Relaxed structures: CdZnS2

One point defect at a time was put into CdZnS2: Zn-on-Cd antisite (site 3 of 3); Zn interstitial. The perfect cell has 36 atoms. Its lattice was held, and the atoms relaxed.

A neutral Zn-on-Cd antisite (site 3 of 3) in CdZnS2 (P3m1), 36-atom cell, relaxed in PBEsol (VASP):
{"group": "P31m", "cell": {"a": 6.82, "c": 19.595}, "sites": [["Cd", "2b", "1/3", "2/3", 0.1601], ["Cd", "3c", 0, 0.3257, 0.3366], ["Cd", "3c", 0, 0.3337, 0.6732], ["S", "1a", 0, 0, 0.2773], ["S", "1a", 0, 0, 0.9562], ["S", "2b", "1/3", "2/3", 0.2879], ["S", "2b", "1/3", "2/3", 0.9589], ["S", "3c", 0, 0.332, 0.4656], ["S", "3c", 0, 0.3342, 0.8021], ["S", "3c", 0, 0.6667, 0.6211], ["S", "3c", 0, 0.6849, 0.1136], ["Zn", "1a", 0, 0, 0.1575], ["Zn", "1a", 0, 0, 0.8377], ["Zn", "2b", "1/3", "2/3", 0.8396], ["Zn", "3c", 0, 0.6662, 0.5024], ["Zn", "3c", 0, 0.6699, 0.9948]]}

A neutral Zn interstitial in CdZnS2 (P3m1), 36-atom cell, relaxed in PBEsol (VASP):
37
Lattice="0 -3.4098 5.9059 0 -3.4098 -5.9059 19.5954 0 0" pbc="T T T"
Cd 13.376 -3.004 -4.284
S 9.133 -2.373 -3.965
Cd 6.626 -2.346 -3.987
Cd 13.376 -5.109 -2.482
S 2.186 -3.425 -1.997
Zn 19.472 -3.426 -2.009
Cd 3.196 -1.167 -2.022
S 5.683 -1.167 -2.022
Zn 12.194 -1.167 -2.022
Zn 16.428 -1.167 -2.022
S 18.758 -1.167 -2.022
Zn 9.826 -3.448 -1.943
S 12.078 -3.235 -1.336
S 12.078 -6.359 -0.574
Cd 3.197 -4.577 -0.053
S 5.692 -4.577 -0.053
Zn 16.493 -4.577 -0.053
S 18.805 -4.577 -0.053
Cd 6.626 -2.28 -0.018
S 15.807 -2.319 -0.048
S 9.133 -2.247 -0.006
Cd 13.376 -2.208 0.7
S 12.078 -4.137 1.751
S 15.807 -5.711 1.9
S 2.186 -3.47 1.917
Zn 9.826 -3.505 1.869
Zn 19.472 -3.458 1.922
Cd 3.069 -1.167 1.915
S 5.568 -1.167 1.915
Zn 16.547 -1.167 1.915
S 18.847 -1.167 1.915
Cd 6.626 -2.286 3.846
S 9.133 -2.291 3.811
S 15.807 -2.292 3.894
S 2.186 -3.427 5.827
Zn 9.826 -3.368 5.82
Zn 19.472 -3.437 5.834
